Computed properties of K4FeOsRu2O12 (R3m)

This crystal was built from LiRuO3 (R3c) by replacing Li by K, then making a 2 + 2 superlattice of Ru and Fe (111) planes (on the ordered crystal's own axes), then replacing 50% of the Fe by Os in an ordered pattern. Under r2SCAN, the cell relaxed in another spin state than its last run found. The relaxed state has a net moment of 7.7 μB per cell, against 9.2, and lies 0.086 eV per cell higher. The last r2SCAN run on this cell left a force of 0.48 eV/Å and a stress of 0.8 GPa, so it isn't at rest in the electronic state that this run found.

VASP relaxed the cell in r2SCAN, with PBE PAW potentials (O, K_sv, Fe, Ru_pv, Os), a 520 eV cutoff, Gaussian smearing of 0.1 eV. That geometry also served for GAM (VASP). A copy was also relaxed with the machine-learned potential PET-OMat-S.

Computing times, on virtual CPUs of a shared Intel Xeon server
Method | k-points | One run
r2SCAN (VASP) | 7×7×7 | not given
GAM (VASP) | 7×7×7 | not given
PET-OMat-S | n/a | under 1 s on 1 CPU
PBEsol+DMFT (w2dynamics) | 8×8×8 | 18 min on 16 CPUs
One run is the wall time to compute the 20-atom cell from scratch, at fixed geometry with those k-points, plus any analysis of its bands, orbitals and charges, which differs between methods. DMFT's k-points and times are for primitive cells, which can have fewer atoms, and one run covers its bands and all the iterations of its loop.

r2SCAN tends to overstate a metal's moments. r2SCAN often misses the gap of magnetic compounds like this one. GAM is a nonseparable gradient functional of the Minnesota family, made for molecules, including those with transition metals. The spins were started parallel, and another order may lie lower.

Trigonal, R3m (No. 160, hexagonal axes), with a = 5.519 Å, c = 27.118 Å
K 3a (0, 0, 0.9829), 3a (0, 0, 0.7340), 3a (0, 0, 0.4825), 3a (0, 0, 0.2313)
O 9b (0.1688, 0.3377, 0.3160), 9b (0.1684, 0.3369, 0.0642), 9b (0.3266, 0.1633, 0.1485), 9b (0.0121, 0.5060, 0.2359)
Os 3a (0, 0, 0.6078)
Ru 3a (0, 0, 0.3586), 3a (0, 0, 0.1085)
Fe 3a (0, 0, 0.8540)

At 0 K, PET-OMat-S finds no imaginary vibration in a supercell of 80 atoms.

Property | Method and value
Formation energy (eV/atom) | r2SCAN gives −1.444
Spin moment per atom (μB) | r2SCAN gives 0.46, GAM gives 0.31
Volume per atom (Å³) | r2SCAN gives 11.92, PET-OMat-S gives 12.22
Bulk modulus (GPa) | PET-OMat-S gives 138

It has no band gap in r2SCAN, and the states at the Fermi level are mainly Ru d and O p. With 9×9×9 k-points in place of 7×7×7, r2SCAN gives a spin moment per atom of 0.38 μB. Dynamical mean-field theory (PBEsol+DMFT in w2dynamics; U = 7.2 eV and J = 0.82 eV on Fe d; U = 4.8 eV and J = 0.62 eV on Ru d; a static U of 8 eV on O p) describes the paramagnet at 600 K. Such results depend on U and J, and some true Mott insulators stay metals. The paramagnet is a bad metal, in which d electrons of Ru and Fe scatter too strongly to form quasiparticles, so it has no mass enhancement. It has unscreened d moments of up to 4.6 μB.